Relaxed structures: Na2AgAuTe2

In Na2AgAuTe2, every Te atom was replaced by S or Se. Each began in the structure of Na2AgAuTe2, and the atoms and the lattice relaxed within its symmetry.

Na2AgAuTe2 (P-6m2), relaxed in PBEsol (our DFT code):
{"group": "P-6m2", "cell": {"a": 4.658, "c": 8.262}, "sites": [["Ag", "1a", 0, 0, 0], ["Au", "1d", "1/3", "2/3", 0.5], ["Na", "2i", "2/3", "1/3", 0.2493], ["Te", "1b", 0, 0, 0.5], ["Te", "1c", "1/3", "2/3", 0]]}

Na2AgAuTe2 (P-6m2), relaxed in LDA (VASP):
{"group": "P-6m2", "cell": {"a": 4.619, "c": 7.964}, "sites": [["Ag", "1a", 0, 0, 0], ["Au", "1d", "1/3", "2/3", 0.5], ["Na", "2i", "2/3", "1/3", 0.2491], ["Te", "1b", 0, 0, 0.5], ["Te", "1c", "1/3", "2/3", 0]]}

Na2AgAuTe2 (P-6m2), relaxed in MS0 (VASP):
{"group": "P-6m2", "cell": {"a": 4.638, "c": 8.501}, "sites": [["Ag", "1a", 0, 0, 0], ["Au", "1d", "1/3", "2/3", 0.5], ["Na", "2i", "2/3", "1/3", 0.2499], ["Te", "1b", 0, 0, 0.5], ["Te", "1c", "1/3", "2/3", 0]]}

Na2AgAuTe2 (P-6m2), relaxed in HSE06 (our DFT code):
{"group": "P-6m2", "cell": {"a": 4.705, "c": 8.442}, "sites": [["Ag", "1a", 0, 0, 0], ["Au", "1d", "1/3", "2/3", 0.5], ["Na", "2i", "2/3", "1/3", 0.2492], ["Te", "1b", 0, 0, 0.5], ["Te", "1c", "1/3", "2/3", 0]]}

Na2AgAuS2 (P-6m2), unstable to distortion according to a learned potential, relaxed in PBEsol (our DFT code):
{"group": "P-6m2", "cell": {"a": 4.224, "c": 7.9}, "sites": [["Ag", "1a", 0, 0, 0], ["Au", "1d", "1/3", "2/3", 0.5], ["Na", "2i", "2/3", "1/3", 0.2482], ["S", "1b", 0, 0, 0.5], ["S", "1c", "1/3", "2/3", 0]]}

Na2AgAuS2 (P-6m2), unstable to distortion according to a learned potential, relaxed in LDA (VASP):
{"group": "P-6m2", "cell": {"a": 4.188, "c": 7.61}, "sites": [["Ag", "1a", 0, 0, 0], ["Au", "1d", "1/3", "2/3", 0.5], ["Na", "2i", "2/3", "1/3", 0.2479], ["S", "1b", 0, 0, 0.5], ["S", "1c", "1/3", "2/3", 0]]}

Na2AgAuS2 (P-6m2), unstable to distortion according to a learned potential, relaxed in MS0 (VASP):
{"group": "P-6m2", "cell": {"a": 4.246, "c": 7.914}, "sites": [["Ag", "1a", 0, 0, 0], ["Au", "1d", "1/3", "2/3", 0.5], ["Na", "2i", "2/3", "1/3", 0.2346], ["S", "1b", 0, 0, 0.5], ["S", "1c", "1/3", "2/3", 0]]}

Na2AgAuS2 (P-6m2), unstable to distortion according to a learned potential, relaxed in HSE06 (our DFT code):
{"group": "P-6m2", "cell": {"a": 4.276, "c": 7.937}, "sites": [["Ag", "1a", 0, 0, 0], ["Au", "1d", "1/3", "2/3", 0.5], ["Na", "2i", "2/3", "1/3", 0.2482], ["S", "1b", 0, 0, 0.5], ["S", "1c", "1/3", "2/3", 0]]}

Na2AgAuSe2 (P-6m2), relaxed in PBEsol (our DFT code):
{"group": "P-6m2", "cell": {"a": 4.41, "c": 7.967}, "sites": [["Ag", "1a", 0, 0, 0], ["Au", "1d", "1/3", "2/3", 0.5], ["Na", "2i", "2/3", "1/3", 0.2488], ["Se", "1b", 0, 0, 0.5], ["Se", "1c", "1/3", "2/3", 0]]}

Na2AgAuSe2 (P-6m2), relaxed in LDA (VASP):
{"group": "P-6m2", "cell": {"a": 4.373, "c": 7.66}, "sites": [["Ag", "1a", 0, 0, 0], ["Au", "1d", "1/3", "2/3", 0.5], ["Na", "2i", "2/3", "1/3", 0.2486], ["Se", "1b", 0, 0, 0.5], ["Se", "1c", "1/3", "2/3", 0]]}

Na2AgAuSe2 (P-6m2), relaxed in MS0 (VASP):
{"group": "P-6m2", "cell": {"a": 4.396, "c": 8.16}, "sites": [["Ag", "1a", 0, 0, 0], ["Au", "1d", "1/3", "2/3", 0.5], ["Na", "2i", "2/3", "1/3", 0.2499], ["Se", "1b", 0, 0, 0.5], ["Se", "1c", "1/3", "2/3", 0]]}

Na2AgAuSe2 (P-6m2), relaxed in HSE06 (our DFT code):
{"group": "P-6m2", "cell": {"a": 4.456, "c": 8.073}, "sites": [["Ag", "1a", 0, 0, 0], ["Au", "1d", "1/3", "2/3", 0.5], ["Na", "2i", "2/3", "1/3", 0.2488], ["Se", "1b", 0, 0, 0.5], ["Se", "1c", "1/3", "2/3", 0]]}

Na2AgAuSe2 (P-6m2), held on the lattice of Na2AgAuTe2, relaxed in r2SCAN (our DFT code):
{"group": "P-6m2", "cell": {"a": 4.702, "c": 8.334}, "sites": [["Ag", "1a", 0, 0, 0], ["Au", "1d", "1/3", "2/3", 0.5], ["Na", "2i", "2/3", "1/3", 0.2496], ["Se", "1b", 0, 0, 0.5], ["Se", "1c", "1/3", "2/3", 0]]}

Na2AgAuSe2 (P-6m2), held on the lattice of Na2AgAuTe2, relaxed in PBEsol (our DFT code):
{"group": "P-6m2", "cell": {"a": 4.658, "c": 8.262}, "sites": [["Ag", "1a", 0, 0, 0], ["Au", "1d", "1/3", "2/3", 0.5], ["Na", "2i", "2/3", "1/3", 0.2493], ["Se", "1b", 0, 0, 0.5], ["Se", "1c", "1/3", "2/3", 0]]}

Na2AgAuSe2 (P-6m2), held on the lattice of Na2AgAuTe2, relaxed in LDA (VASP):
{"group": "P-6m2", "cell": {"a": 4.619, "c": 7.963}, "sites": [["Ag", "1a", 0, 0, 0], ["Au", "1d", "1/3", "2/3", 0.5], ["Na", "2i", "2/3", "1/3", 0.2491], ["Se", "1b", 0, 0, 0.5], ["Se", "1c", "1/3", "2/3", 0]]}

Na2AgAuSe2 (P-6m2), held on the lattice of Na2AgAuTe2, relaxed in MS0 (VASP):
{"group": "P-6m2", "cell": {"a": 4.636, "c": 8.538}, "sites": [["Ag", "1a", 0, 0, 0], ["Au", "1d", "1/3", "2/3", 0.5], ["Na", "2i", "2/3", "1/3", 0.2589], ["Se", "1b", 0, 0, 0.5], ["Se", "1c", "1/3", "2/3", 0]]}

Na2AgAuSe2 (P-6m2), held on the lattice of Na2AgAuTe2, relaxed in HSE06 (our DFT code):
{"group": "P-6m2", "cell": {"a": 4.705, "c": 8.442}, "sites": [["Ag", "1a", 0, 0, 0], ["Au", "1d", "1/3", "2/3", 0.5], ["Na", "2i", "2/3", "1/3", 0.2492], ["Se", "1b", 0, 0, 0.5], ["Se", "1c", "1/3", "2/3", 0]]}
